Relaxed structures: ScInAl2O6

One point defect at a time was put into ScInAl2O6: Al vacancy (site 2 of 2); In vacancy; Al-on-Sc antisite. The perfect cell has 40 atoms. Its lattice was held, and the atoms relaxed.

A neutral Al vacancy (site 2 of 2) in ScInAl2O6 (R3), 40-atom cell, spin-polarized, relaxed in PBE:
{"group": "R3", "cell": {"a": 10.302, "c": 13.442}, "sites": [["Al", "3a", 0, 0, 0.1477], ["Al", "9b", 0.0005, 0.499, 0.6486], ["Al", "9b", 0.0044, 0.5005, 0.1486], ["In", "3a", 0, 0, 0.3666], ["In", "9b", 0.0069, 0.5048, 0.3681], ["O", "9b", 0.024, 0.6697, 0.5814], ["O", "9b", 0.0308, 0.195, 0.5744], ["O", "9b", 0.0334, 0.859, 0.0791], ["O", "9b", 0.0338, 0.359, 0.0756], ["O", "9b", 0.1412, 0.4722, 0.5765], ["O", "9b", 0.1445, 0.6766, 0.0826], ["O", "9b", 0.1615, 0.0259, 0.2429], ["O", "9b", 0.1723, 0.1428, 0.7543], ["Sc", "3a", 0, 0, 0.8467], ["Sc", "9b", 0.0051, 0.5039, 0.8652]]}

A neutral In vacancy in ScInAl2O6 (R3), 40-atom cell, spin-polarized, relaxed in PBE:
{"group": "R3", "cell": {"a": 10.302, "c": 13.442}, "sites": [["Al", "3a", 0, 0, 0.167], ["Al", "3a", 0, 0, 0.646], ["Al", "9b", 0.1668, 0.3339, 0.484], ["Al", "9b", 0.1679, 0.3416, 0.9802], ["In", "9b", 0.1679, 0.8317, 0.7032], ["O", "9b", 0.0279, 0.6702, 0.5775], ["O", "9b", 0.0322, 0.1727, 0.5756], ["O", "9b", 0.0346, 0.3635, 0.0774], ["O", "9b", 0.0366, 0.8627, 0.0793], ["O", "9b", 0.1243, 0.6779, 0.0796], ["O", "9b", 0.1434, 0.4711, 0.5771], ["O", "9b", 0.1583, 0.132, 0.7454], ["O", "9b", 0.1672, 0.0243, 0.2381], ["Sc", "3a", 0, 0, 0.8657], ["Sc", "9b", 0.166, 0.3353, 0.2]]}

A neutral Al-on-Sc antisite in ScInAl2O6 (R3), 40-atom cell, relaxed in PBE:
{"group": "R3", "cell": {"a": 10.302, "c": 13.442}, "sites": [["Al", "3a", 0, 0, 0.1502], ["Al", "3a", 0, 0, 0.6469], ["Al", "3a", 0, 0, 0.8516], ["Al", "9b", 0.0055, 0.5038, 0.6461], ["Al", "9b", 0.1683, 0.8304, 0.4844], ["In", "3a", 0, 0, 0.3688], ["In", "9b", 0.1675, 0.8318, 0.7023], ["O", "9b", 0.0281, 0.6739, 0.5783], ["O", "9b", 0.0284, 0.1743, 0.5779], ["O", "9b", 0.0328, 0.3596, 0.0789], ["O", "9b", 0.0356, 0.8603, 0.0813], ["O", "9b", 0.138, 0.6727, 0.0798], ["O", "9b", 0.153, 0.1309, 0.7493], ["O", "9b", 0.1594, 0.4894, 0.575], ["O", "9b", 0.1649, 0.0259, 0.2436], ["Sc", "9b", 0.0004, 0.5005, 0.864]]}
